Relaxed structures: CrNi5Zn4

Films of CrNi5Zn4 with (110) faces were cut to different thicknesses. Each has the bulk's composition, and bare surfaces. The in-plane lattice was held at the bulk's, and all atoms relaxed.

CrNi5Zn4 (P4/mmm), relaxed in PBEsol:
{"group": "P4/mmm", "cell": {"a": 2.58, "c": 16.982}, "sites": [["Cr", "1a", 0, 0, 0], ["Ni", "1d", 0.5, 0.5, 0.5], ["Ni", "2h", 0.5, 0.5, 0.0969], ["Ni", "2h", 0.5, 0.5, 0.3002], ["Zn", "2g", 0, 0, 0.2], ["Zn", "2g", 0, 0, 0.4001]]}

The (110) surface of CrNi5Zn4 (P4/mmm), 3.6 Å film, relaxed in r2SCAN:
20
Lattice="16.9556 0 0 0 3.6673 0 0 0 14.8246" pbc="T T F"
Zn 3.476 1.834 6.304
Zn 6.798 1.834 6.341
Zn 10.157 1.834 6.341
Zn 13.48 1.834 6.304
Ni 1.84 0 6.634
Ni 15.116 0 6.634
Ni 5.112 0 6.66
Ni 8.478 0 6.67
Ni 11.844 0 6.66
Cr 0 1.834 6.772
Cr 0 0 8.053
Ni 1.84 1.834 8.19
Ni 5.112 1.834 8.165
Ni 8.478 1.834 8.155
Ni 11.844 1.834 8.165
Ni 15.116 1.834 8.19
Zn 3.476 0 8.52
Zn 6.798 0 8.483
Zn 10.157 0 8.483
Zn 13.48 0 8.52

The (110) surface of CrNi5Zn4 (P4/mmm), 3.6 Å film, relaxed in PBEsol:
20
Lattice="16.9816 0 0 0 3.6492 0 0 0 14.8246" pbc="T T F"
Zn 3.47 1.825 6.326
Zn 6.809 1.825 6.342
Zn 10.172 1.825 6.342
Zn 13.511 1.825 6.326
Ni 1.812 0 6.627
Ni 15.17 0 6.627
Ni 5.124 0 6.661
Ni 8.491 0 6.671
Ni 11.857 0 6.661
Cr 0 1.825 6.754
Cr 0 0 8.07
Ni 1.812 1.825 8.198
Ni 5.124 1.825 8.164
Ni 8.491 1.825 8.154
Ni 11.857 1.825 8.164
Ni 15.17 1.825 8.198
Zn 3.47 0 8.499
Zn 6.809 0 8.483
Zn 10.172 0 8.483
Zn 13.511 0 8.499

The (110) surface of CrNi5Zn4 (P4/mmm), 5.5 Å film, spin-polarized, relaxed in r2SCAN (doubtful: the cells may be in different spin or electronic states, so their differences needn't come from the stated change):
30
Lattice="16.9556 0 0 0 3.6673 0 0 0 16.6492" pbc="T T F"
Cr 0 1.834 6.289
Zn 3.427 1.834 6.369
Zn 6.805 1.834 6.373
Zn 10.151 1.834 6.373
Zn 13.528 1.834 6.369
Ni 5.127 0 6.587
Ni 8.478 0 6.596
Ni 11.828 0 6.587
Ni 1.769 0 6.658
Ni 15.186 0 6.658
Cr 0 0 8.325
Zn 3.475 0 8.325
Zn 6.803 0 8.325
Zn 10.153 0 8.325
Zn 13.481 0 8.325
Ni 1.667 1.834 8.325
Ni 5.121 1.834 8.325
Ni 8.478 1.834 8.325
Ni 11.834 1.834 8.325
Ni 15.288 1.834 8.325
Ni 1.769 0 9.991
Ni 15.186 0 9.991
Ni 5.127 0 10.062
Ni 8.478 0 10.054
Ni 11.828 0 10.062
Zn 3.427 1.834 10.28
Zn 6.805 1.834 10.277
Zn 10.151 1.834 10.277
Zn 13.528 1.834 10.28
Cr 0 1.834 10.361

The (110) surface of CrNi5Zn4 (P4/mmm), 5.5 Å film, spin-polarized, relaxed in PBEsol (doubtful):
30
Lattice="16.9816 0 0 0 3.6492 0 0 0 16.6492" pbc="T T F"
Zn 3.452 1.825 6.366
Zn 6.818 1.825 6.373
Zn 10.164 1.825 6.373
Zn 13.529 1.825 6.366
Ni 1.771 0 6.648
Ni 5.143 0 6.589
Ni 8.491 0 6.604
Ni 11.839 0 6.589
Ni 15.211 0 6.648
Cr 0 1.825 6.67
Cr 0 0 8.325
Zn 3.483 0 8.325
Zn 6.812 0 8.325
Zn 10.17 0 8.325
Zn 13.498 0 8.325
Ni 1.754 1.825 8.325
Ni 5.129 1.825 8.325
Ni 8.491 1.825 8.325
Ni 11.852 1.825 8.325
Ni 15.227 1.825 8.325
Ni 1.771 0 10.001
Ni 8.491 0 10.045
Ni 15.211 0 10.001
Cr 0 1.825 9.979
Ni 5.143 0 10.061
Ni 11.839 0 10.061
Zn 3.452 1.825 10.283
Zn 6.818 1.825 10.276
Zn 10.164 1.825 10.276
Zn 13.529 1.825 10.283

The (110) surface of CrNi5Zn4 (P4/mmm), 7.3 Å film, relaxed in r2SCAN:
40
Lattice="16.9556 0 0 0 3.6673 0 0 0 18.4738" pbc="T T F"
Zn 6.819 1.834 6.329
Zn 10.137 1.834 6.329
Zn 3.428 1.834 6.363
Zn 13.528 1.834 6.363
Ni 5.15 0 6.525
Ni 8.478 0 6.538
Ni 11.806 0 6.525
Ni 1.707 0 6.677
Ni 15.249 0 6.677
Cr 0 1.834 6.914
Zn 3.518 0 8.303
Zn 6.814 0 8.308
Zn 10.142 0 8.308
Zn 13.437 0 8.303
Ni 5.16 1.834 8.27
Ni 8.478 1.834 8.286
Ni 11.796 1.834 8.27
Cr 0 0 8.354
Ni 1.791 1.834 8.371
Ni 15.164 1.834 8.371
Ni 1.791 0 10.103
Ni 15.164 0 10.103
Cr 0 1.834 10.12
Ni 5.16 0 10.204
Ni 8.478 0 10.187
Ni 11.796 0 10.204
Zn 3.518 1.834 10.171
Zn 6.814 1.834 10.165
Zn 10.142 1.834 10.165
Zn 13.437 1.834 10.171
Cr 0 0 11.56
Ni 1.707 1.834 11.797
Ni 15.249 1.834 11.797
Ni 5.15 1.834 11.949
Ni 8.478 1.834 11.935
Ni 11.806 1.834 11.949
Zn 3.428 0 12.11
Zn 6.819 0 12.145
Zn 10.137 0 12.145
Zn 13.528 0 12.11

The (110) surface of CrNi5Zn4 (P4/mmm), 7.3 Å film, relaxed in PBEsol:
40
Lattice="16.9816 0 0 0 3.6492 0 0 0 18.4738" pbc="T T F"
Zn 6.822 1.825 6.346
Zn 10.159 1.825 6.346
Zn 3.421 1.825 6.373
Zn 13.561 1.825 6.373
Ni 5.144 0 6.55
Ni 11.838 0 6.55
Ni 8.491 0 6.565
Ni 1.694 0 6.672
Ni 15.288 0 6.672
Cr 0 1.825 6.885
Cr 0 0 8.348
Zn 3.497 0 8.309
Zn 6.816 0 8.317
Zn 10.166 0 8.317
Zn 13.485 0 8.309
Ni 5.15 1.825 8.277
Ni 8.491 1.825 8.293
Ni 11.831 1.825 8.277
Ni 1.765 1.825 8.371
Ni 15.216 1.825 8.371
Ni 1.765 0 10.103
Ni 15.216 0 10.103
Cr 0 1.825 10.126
Ni 5.15 0 10.197
Ni 8.491 0 10.181
Ni 11.831 0 10.197
Zn 3.497 1.825 10.165
Zn 6.816 1.825 10.157
Zn 10.166 1.825 10.157
Zn 13.485 1.825 10.165
Cr 0 0 11.589
Ni 1.694 1.825 11.801
Ni 15.288 1.825 11.801
Ni 5.144 1.825 11.924
Ni 8.491 1.825 11.908
Ni 11.838 1.825 11.924
Zn 3.421 0 12.101
Zn 6.822 0 12.128
Zn 10.159 0 12.128
Zn 13.561 0 12.101
